Relaxed structures: Si2GeC

In Si2GeC, every Si atom was replaced by Mo, Sn or Ta. Each began in the structure of Si2GeC, and the atoms and the lattice relaxed within its symmetry.

Si2GeC (P-4m2), relaxed in PBE (GPAW):
{"group": "P-4m2", "cell": {"a": 3.467, "c": 5.137}, "sites": [["C", "1c", 0.5, 0.5, 0.5], ["Ge", "1a", 0, 0, 0], ["Si", "2g", 0, 0.5, 0.3047]]}

Sn2GeC (P-4m2), relaxed in PBE (GPAW):
{"group": "P-4m2", "cell": {"a": 3.956, "c": 5.748}, "sites": [["C", "1c", 0.5, 0.5, 0.5], ["Ge", "1a", 0, 0, 0], ["Sn", "2g", 0, 0.5, 0.2929]]}
